Relaxed structures: ScTe

In ScTe, every Sc atom was replaced by Co or Ni. Each began in the structure of ScTe, and the atoms and the lattice relaxed within its symmetry.

ScTe (P63/mmc), relaxed in PBEsol (VASP):
{"group": "P6_3/mmc", "cell": {"a": 4.047, "c": 6.942}, "sites": [["Sc", "2a", 0, 0, 0], ["Te", "2c", "1/3", "2/3", 0.25]]}

NiTe (P63/mmc), relaxed in LDA (GPAW):
{"group": "P6_3/mmc", "cell": {"a": 3.926, "c": 5.119}, "sites": [["Ni", "2a", 0, 0, 0], ["Te", "2c", "1/3", "2/3", 0.25]]}
